Computed properties of LiCdInSe3 (Cm)

The starting structure is a calculated one, made by putting other elements into a structure from the Materials Project or the Crystallography Open Database and relaxing it with the learned potential PET-OMat.

Our DFT code relaxed the cell in HSE06, with our DFT code's soft PAW datasets, plane waves to 420 eV, Gaussian smearing of 0.02 eV. That geometry also served for r2SCAN+SOC (our DFT code). A copy was also relaxed with r2SCAN (our DFT code) and the machine-learned potential MACE-MPA-0.

Computing times, on virtual CPUs of a shared AMD EPYC server
Method | k-points | One run
HSE06 (our DFT code) | 6×6×5 | 84 s on 4 CPUs
r2SCAN (our DFT code) | 6×6×5 | 70 s on 1 CPU
r2SCAN+SOC (our DFT code) | 6×6×5 | 1.9 min on 2 CPUs
rMS-RPBEl (VASP) | 6×6×5 | not given
MACE-MPA-0 | n/a | under 1 s on 1 CPU
One run is the wall time to compute the 6-atom cell from scratch, at fixed geometry with those k-points, plus any analysis of its bands, orbitals and charges, which differs between methods.

Band gap (eV): HSE06 gives 2.01, r2SCAN gives 1.55, r2SCAN+SOC gives 1.47
Formation energy (eV/atom): HSE06 gives −0.920, r2SCAN gives −0.945, MACE-MPA-0 gives −0.800
Volume per atom (Å³): HSE06 gives 27.17, r2SCAN gives 27.09, MACE-MPA-0 gives 27.95
Bulk modulus (GPa): MACE-MPA-0 gives 32
Harmonic-mean electron mass (m_e): r2SCAN gives 0.175
Shear modulus (GPa): MACE-MPA-0 gives 14
Debye temperature from elasticity (K): MACE-MPA-0 gives 190

In HSE06 the gap is direct.

At 0 K, PBEsol in our DFT code finds no imaginary vibration at the zone centre.

The crystal is monoclinic (Cm). Its primitive cell in extended XYZ format, in Å:
6
Lattice="-7.0546 -2.1187 -0.0087 -7.0546 2.1187 -0.0087 2.5713 0 -5.4497" pbc="T T T"
Li -11.54 0 -5.456
Se 0.016 0 -4.885
Se -6.514 0 -1.227
Se -10.298 0 -3.203
Cd -3.947 0 -1.754
In -7.727 0 -3.466

Li has 4 Se at 2.51 to 2.61 Å; Cd has 4 Se at 2.62 to 2.70 Å; In has 4 Se at 2.55 to 2.65 Å.